Relaxed structures: CrS2

Superlattices of CrS2 and VS2 were built with (001) interfaces. Each has n planes of Cr and then n of V, and n was varied. Each stands free: its atoms and lattice relaxed, so the two kinds of layer share one in-plane lattice. The two pure crystals are given unstrained, in the same structure.

VS2 (I-42d), spin-polarized, relaxed in PBE (VASP):
{"group": "I-42d", "cell": {"a": 5.525, "c": 9.926}, "sites": [["S", "8d", 0.2185, 0.25, 0.125], ["V", "4a", 0, 0, 0]]}
